Relaxed structures: Ti2NbIn

In Ti2NbIn, a fraction x of the Nb atoms was replaced by Hf. Every composition used one cell of 12 atoms with 3 of these sites, and the atoms and the lattice relaxed.

Ti2NbIn (Cmmm), relaxed in r2SCAN (our DFT code):
{"group": "Cmmm", "cell": {"a": 4.751, "b": 4.761, "c": 6.474}, "sites": [["In", "2c", 0, 0.5, 0.5], ["Nb", "2b", 0, 0.5, 0], ["Ti", "4k", 0, 0, 0.2267]]}

Ti2NbIn (Cmmm), relaxed in PBEsol (our DFT code):
{"group": "Cmmm", "cell": {"a": 4.706, "b": 4.72, "c": 6.393}, "sites": [["In", "2c", 0, 0.5, 0.5], ["Nb", "2b", 0, 0.5, 0], ["Ti", "4k", 0, 0, 0.2266]]}

Ti2NbIn (Cmmm), relaxed in TM (VASP):
{"group": "Cmmm", "cell": {"a": 4.732, "b": 4.744, "c": 6.419}, "sites": [["In", "2c", 0, 0.5, 0.5], ["Nb", "2b", 0, 0.5, 0], ["Ti", "4k", 0, 0, 0.2293]]}

Ti2NbIn (Cmmm), relaxed in HISS (our DFT code):
{"group": "Cmmm", "cell": {"a": 4.738, "b": 4.74, "c": 6.472}, "sites": [["In", "2c", 0, 0.5, 0.5], ["Nb", "2b", 0, 0.5, 0], ["Ti", "4k", 0, 0, 0.2254]]}

Ti2NbIn (Cmmm), relaxed in HSE06 (our DFT code):
{"group": "Cmmm", "cell": {"a": 4.745, "b": 4.749, "c": 6.488}, "sites": [["In", "2c", 0, 0.5, 0.5], ["Nb", "2b", 0, 0.5, 0], ["Ti", "4k", 0, 0, 0.2242]]}

Ti6HfNb2In3 (Cmmm), relaxed in r2SCAN+D3(BJ) (our DFT code):
{"group": "Cmmm", "cell": {"a": 4.754, "b": 14.189, "c": 6.508}, "sites": [["Hf", "2b", 0, 0.5, 0], ["In", "2c", 0, 0.5, 0.5], ["In", "4j", 0, 0.1652, 0.5], ["Nb", "4i", 0, 0.1614, 0], ["Ti", "4k", 0, 0, 0.241], ["Ti", "8n", 0, 0.3278, 0.2317]]}

Ti6HfNb2In3 (Cmmm), relaxed in TM (VASP):
{"group": "Cmmm", "cell": {"a": 4.764, "b": 14.242, "c": 6.497}, "sites": [["Hf", "2b", 0, 0.5, 0], ["In", "2c", 0, 0.5, 0.5], ["In", "4j", 0, 0.1652, 0.5], ["Nb", "4i", 0, 0.1618, 0], ["Ti", "4k", 0, 0, 0.2416], ["Ti", "8n", 0, 0.3282, 0.2328]]}

Ti6HfNb2In3 (Cmmm), relaxed in HISS (our DFT code):
{"group": "Cmmm", "cell": {"a": 4.753, "b": 14.208, "c": 6.591}, "sites": [["Hf", "2b", 0, 0.5, 0], ["In", "2c", 0, 0.5, 0.5], ["In", "4j", 0, 0.1648, 0.5], ["Nb", "4i", 0, 0.1605, 0], ["Ti", "4k", 0, 0, 0.2428], ["Ti", "8n", 0, 0.3273, 0.2308]]}

Ti6HfNb2In3 (Cmmm), relaxed in HSE06 (our DFT code):
{"group": "Cmmm", "cell": {"a": 4.765, "b": 14.258, "c": 6.597}, "sites": [["Hf", "2b", 0, 0.5, 0], ["In", "2c", 0, 0.5, 0.5], ["In", "4j", 0, 0.1647, 0.5], ["Nb", "4i", 0, 0.1608, 0], ["Ti", "4k", 0, 0, 0.2407], ["Ti", "8n", 0, 0.3267, 0.2295]]}

Ti6Hf2NbIn3 (Cmmm), relaxed in PBEsol (our DFT code):
{"group": "Cmmm", "cell": {"a": 4.758, "b": 14.343, "c": 6.496}, "sites": [["Hf", "4i", 0, 0.3246, 0], ["In", "2d", 0, 0, 0.5], ["In", "4j", 0, 0.3313, 0.5], ["Nb", "2a", 0, 0, 0], ["Ti", "4l", 0, 0.5, 0.2305], ["Ti", "8n", 0, 0.1594, 0.2412]]}

Ti6Hf2NbIn3 (Cmmm), relaxed in r2SCAN+D3(BJ) (our DFT code):
{"group": "Cmmm", "cell": {"a": 4.763, "b": 14.373, "c": 6.559}, "sites": [["Hf", "4i", 0, 0.1763, 0], ["In", "2c", 0, 0.5, 0.5], ["In", "4j", 0, 0.169, 0.5], ["Nb", "2b", 0, 0.5, 0], ["Ti", "4k", 0, 0, 0.2315], ["Ti", "8n", 0, 0.3408, 0.242]]}

Ti6Hf2NbIn3 (Cmmm), relaxed in HISS (our DFT code):
{"group": "Cmmm", "cell": {"a": 4.727, "b": 14.221, "c": 6.768}, "sites": [["Hf", "4i", 0, 0.1758, 0], ["In", "2c", 0, 0.5, 0.5], ["In", "4j", 0, 0.1687, 0.5], ["Nb", "2b", 0, 0.5, 0], ["Ti", "4k", 0, 0, 0.2304], ["Ti", "8n", 0, 0.3397, 0.2458]]}

Ti2HfIn (Cmmm), relaxed in r2SCAN (our DFT code):
{"group": "Cmmm", "cell": {"a": 4.63, "b": 4.639, "c": 7.237}, "sites": [["Hf", "2b", 0, 0.5, 0], ["In", "2c", 0, 0.5, 0.5], ["Ti", "4k", 0, 0, 0.25]]}

Ti2HfIn (Cmmm), relaxed in PBEsol (our DFT code):
{"group": "Cmmm", "cell": {"a": 4.607, "b": 4.61, "c": 7.105}, "sites": [["Hf", "2b", 0, 0.5, 0], ["In", "2c", 0, 0.5, 0.5], ["Ti", "4k", 0, 0, 0.2495]]}

Ti2HfIn (Cmmm), relaxed in r2SCAN+D3(BJ) (our DFT code):
{"group": "Cmmm", "cell": {"a": 4.614, "b": 4.619, "c": 7.155}, "sites": [["Hf", "2b", 0, 0.5, 0], ["In", "2c", 0, 0.5, 0.5], ["Ti", "4k", 0, 0, 0.2503]]}

Ti2HfIn (Cmmm), relaxed in HISS (our DFT code):
{"group": "Cmmm", "cell": {"a": 4.586, "b": 4.588, "c": 7.373}, "sites": [["Hf", "2b", 0, 0.5, 0], ["In", "2c", 0, 0.5, 0.5], ["Ti", "4k", 0, 0, 0.2496]]}
